Relaxed structures: Ta6WMo

One point defect at a time was put into Ta6WMo: Mo vacancy; W-on-Mo antisite; Mo-on-W antisite. The perfect cell has 32 atoms. Its lattice was held, and the atoms relaxed.

A neutral Mo vacancy in Ta6WMo (I4/mmm), 32-atom cell, relaxed in r2SCAN:
{"group": "I4/mmm", "cell": {"a": 6.505, "c": 26.276}, "sites": [["Mo", "2b", 0, 0, 0.5], ["Mo", "4d", 0, 0.5, 0.25], ["Ta", "4e", 0, 0, 0.1269], ["Ta", "4e", 0, 0, 0.3741], ["Ta", "8g", 0, 0.5, 0.1234], ["Ta", "16m", 0.2493, 0.2493, 0.0593], ["Ta", "16m", 0.2499, 0.2499, 0.3102], ["W", "4c", 0, 0.5, 0], ["W", "4e", 0, 0, 0.2507]]}

A neutral Mo vacancy in Ta6WMo (I4/mmm), 32-atom cell, relaxed in PBEsol:
{"group": "I4/mmm", "cell": {"a": 6.464, "c": 26.087}, "sites": [["Mo", "2b", 0, 0, 0.5], ["Mo", "4d", 0, 0.5, 0.25], ["Ta", "4e", 0, 0, 0.1266], ["Ta", "4e", 0, 0, 0.3742], ["Ta", "8g", 0, 0.5, 0.1236], ["Ta", "16m", 0.2492, 0.2492, 0.0595], ["Ta", "16m", 0.25, 0.25, 0.1895], ["W", "4c", 0, 0.5, 0], ["W", "4e", 0, 0, 0.2506]]}

A neutral W-on-Mo antisite in Ta6WMo (I4/mmm), 32-atom cell, relaxed in r2SCAN:
{"group": "I4/mmm", "cell": {"a": 6.505, "c": 26.276}, "sites": [["Mo", "2b", 0, 0, 0.5], ["Mo", "4d", 0, 0.5, 0.25], ["Ta", "4e", 0, 0, 0.1251], ["Ta", "4e", 0, 0, 0.3741], ["Ta", "8g", 0, 0.5, 0.1246], ["Ta", "16m", 0.2495, 0.2495, 0.44], ["Ta", "16m", 0.2498, 0.2498, 0.1901], ["W", "2a", 0, 0, 0], ["W", "4c", 0, 0.5, 0], ["W", "4e", 0, 0, 0.2499]]}

A neutral W-on-Mo antisite in Ta6WMo (I4/mmm), 32-atom cell, relaxed in PBEsol:
{"group": "I4/mmm", "cell": {"a": 6.464, "c": 26.087}, "sites": [["Mo", "2b", 0, 0, 0.5], ["Mo", "4d", 0, 0.5, 0.25], ["Ta", "4e", 0, 0, 0.125], ["Ta", "4e", 0, 0, 0.3743], ["Ta", "8g", 0, 0.5, 0.1247], ["Ta", "16m", 0.2495, 0.2495, 0.4397], ["Ta", "16m", 0.2498, 0.2498, 0.1898], ["W", "2a", 0, 0, 0], ["W", "4c", 0, 0.5, 0], ["W", "4e", 0, 0, 0.2499]]}

A neutral Mo-on-W antisite in Ta6WMo (I4/mmm), 32-atom cell, relaxed in r2SCAN:
{"group": "I4/mmm", "cell": {"a": 6.505, "c": 26.276}, "sites": [["Mo", "2a", 0, 0, 0], ["Mo", "4c", 0, 0.5, 0], ["Mo", "4e", 0, 0, 0.2502], ["Ta", "4e", 0, 0, 0.1249], ["Ta", "4e", 0, 0, 0.3758], ["Ta", "8g", 0, 0.5, 0.1254], ["Ta", "16m", 0.2495, 0.2495, 0.0598], ["Ta", "16m", 0.2498, 0.2498, 0.3099], ["W", "2b", 0, 0, 0.5], ["W", "4d", 0, 0.5, 0.25]]}

A neutral Mo-on-W antisite in Ta6WMo (I4/mmm), 32-atom cell, relaxed in PBEsol:
{"group": "I4/mmm", "cell": {"a": 6.464, "c": 26.087}, "sites": [["Mo", "2a", 0, 0, 0], ["Mo", "4c", 0, 0.5, 0], ["Mo", "4e", 0, 0, 0.2501], ["Ta", "4e", 0, 0, 0.125], ["Ta", "4e", 0, 0, 0.3757], ["Ta", "8g", 0, 0.5, 0.1253], ["Ta", "16m", 0.2495, 0.2495, 0.06], ["Ta", "16m", 0.2498, 0.2498, 0.3102], ["W", "2b", 0, 0, 0.5], ["W", "4d", 0, 0.5, 0.25]]}
